Tetragonal W3CrO12 from first principles

W3CrO12 was derived from W3MoO12 (I4mm; itself made from WO3 by substitution) by replacing Mo by Cr.

We optimised the atoms and lattice with plane-wave r2SCAN in VASP, keeping the symmetry. We then ran EV93 (VASP) on the result. For comparison we relaxed it with PBEsol (VASP) and the machine-learned potential SevenNet-l3i5.

Computing times, on virtual CPUs of a shared AMD EPYC server
Method | k-points | One run
r2SCAN (VASP) | 6×6×6 | 7.1 min on 2 CPUs
PBEsol (VASP) | 6×6×6 | 6.3 min on 1 CPU
EV93 (VASP) | 6×6×6 | 6.3 min on 1 CPU
SCAN (VASP) | 6×6×6 | 13 min on 1 CPU
HSE06 (VASP) | 3×3×3 | 9.5 min on 16 CPUs
SevenNet-l3i5 | n/a | under 1 s on 1 CPU
One run is the wall time to compute the 16-atom cell from scratch, at fixed geometry with those k-points, plus any analysis of its bands, orbitals and charges, which differs between methods. Semilocal runs correct the energies, forces and stresses of HSE06 (VASP) for a coarse k-mesh, and a single run's time leaves them out.

A machine-learned potential finds that this structure, once disturbed, distorts and gains at least 39 meV per atom. The properties listed below are for a state with no moment on Cr. Optical values are for the mean permittivity over polarisations, from direct transitions, broadened by 0.1 eV or more, and lack excitons, local fields and phonons. They have a k-mesh of their own (8×8×8), which can leave them a few per cent off. Free electrons have Gaussian fillings of 0.2 eV here, and an assumed damping of 0.1 eV. In tests on known metals, the reflectance of orange or red light was typically 5 points off, but up to 30 in coloured ones such as copper and gold. In tests on known crystals, the index and extinction at 193 nm were typically 0.1 off, and at times 0.6. EV93 is Engel and Vosko's GGA, whose exchange was fitted to atoms' potentials and not to energies.

Tetragonal, I4mm (No. 107), with a = 7.389 Å, c = 8.038 Å
O 4b (0, 1/2, 0.004), 2a (0, 0, 0.989), 8d (0, 0.249, 0.251), 8d (0, 0.244, 0.750), 2a (0, 0, 0.514)
Cr 2a (0, 0, 0.713)
W 4b (0, 1/2, 0.286), 2a (0, 0, 0.202)

Cr has 5 O at 1.60 to 1.83 Å.

Property | Method and value
Formation energy (eV/atom) | r2SCAN gives −2.022, PBEsol gives −1.987
Volume per atom (Å³) | r2SCAN gives 13.72, PBEsol gives 13.55, SevenNet-l3i5 gives 14.05
Reflectance at 589 nm (%) | r2SCAN gives 25.1, PBEsol gives 30.5, EV93 gives 26.9
Refractive index at 589 nm | r2SCAN gives 2.66, PBEsol gives 2.96, EV93 gives 2.74
Extinction coefficient at 193 nm | r2SCAN gives 1.68, PBEsol gives 1.44, EV93 gives 1.48

It has no band gap in r2SCAN.

At 0 K, SevenNet-l3i5 finds it unstable, with imaginary vibration at the zone centre (down to 349i cm⁻¹).